Relaxed structures: MnCo3

Biaxial strain was applied to MnCo3 in the (001) plane. Positive strain is tensile. The atoms and the rest of the lattice relaxed, so that the only stress is the imposed one.

MnCo3 (P4/mmm), -2% biaxial strain in the (001) plane, spin-polarized, relaxed in PBEsol (Quantum ESPRESSO):
{"group": "P4/mmm", "cell": {"a": 2.725, "c": 5.874}, "sites": [["Co", "1c", 0.5, 0.5, 0], ["Co", "2g", 0, 0, 0.2455], ["Mn", "1d", 0.5, 0.5, 0.5]]}

MnCo3 (P4/mmm), -1% biaxial strain in the (001) plane, spin-polarized, relaxed in PBEsol (Quantum ESPRESSO):
{"group": "P4/mmm", "cell": {"a": 2.753, "c": 5.79}, "sites": [["Co", "1c", 0.5, 0.5, 0], ["Co", "2g", 0, 0, 0.245], ["Mn", "1d", 0.5, 0.5, 0.5]]}

MnCo3 (P4/mmm), +1% biaxial strain in the (001) plane, spin-polarized, relaxed in PBEsol (Quantum ESPRESSO):
{"group": "P4/mmm", "cell": {"a": 2.809, "c": 5.64}, "sites": [["Co", "1c", 0.5, 0.5, 0], ["Co", "2g", 0, 0, 0.2443], ["Mn", "1d", 0.5, 0.5, 0.5]]}

MnCo3 (P4/mmm), +2% biaxial strain in the (001) plane, spin-polarized, relaxed in PBEsol (Quantum ESPRESSO):
{"group": "P4/mmm", "cell": {"a": 2.836, "c": 5.573}, "sites": [["Co", "1c", 0.5, 0.5, 0], ["Co", "2g", 0, 0, 0.2439], ["Mn", "1d", 0.5, 0.5, 0.5]]}

MnCo3 (P4/mmm), +2% biaxial strain in the (001) plane, other dimensions held, spin-polarized, relaxed in PBEsol (Quantum ESPRESSO):
{"group": "P4/mmm", "cell": {"a": 2.836, "c": 5.711}, "sites": [["Co", "1c", 0.5, 0.5, 0], ["Co", "2g", 0, 0, 0.2428], ["Mn", "1d", 0.5, 0.5, 0.5]]}
